Relaxed structures: CuSe

A uniaxial stress strained CuSe along [100]. Positive strain is tensile. The atoms and the rest of the lattice relaxed, so that the only stress is the imposed one.

CuSe (P4/nmm), -0.75% uniaxial strain along [100], relaxed in PBE+D3(BJ) (VASP):
{"group": "Pmmn", "origin": 2, "cell": {"a": 3.681, "b": 3.719, "c": 5.25}, "sites": [["Cu", "2a", 0.25, 0.25, 0.9978], ["Se", "2b", 0.25, 0.75, 0.7013]]}

CuSe (P4/nmm), -1.5% uniaxial strain along [100], relaxed in PBE+D3(BJ) (VASP):
{"group": "Pmmn", "origin": 2, "cell": {"a": 3.653, "b": 3.727, "c": 5.263}, "sites": [["Cu", "2a", 0.25, 0.25, 0.9958], ["Se", "2b", 0.25, 0.75, 0.7011]]}

CuSe (P4/nmm), -2.25% uniaxial strain along [100], relaxed in PBE+D3(BJ) (VASP):
{"group": "Pmmn", "origin": 2, "cell": {"a": 3.625, "b": 3.736, "c": 5.277}, "sites": [["Cu", "2a", 0.25, 0.25, 0.994], ["Se", "2b", 0.25, 0.75, 0.7008]]}

CuSe (P4/nmm), -2.25% uniaxial strain along [100], other dimensions held, relaxed in PBE+D3(BJ) (VASP):
{"group": "Pmmn", "origin": 2, "cell": {"a": 3.625, "b": 3.709, "c": 5.237}, "sites": [["Cu", "2a", 0.25, 0.25, 0.9953], ["Se", "2b", 0.25, 0.75, 0.6978]]}
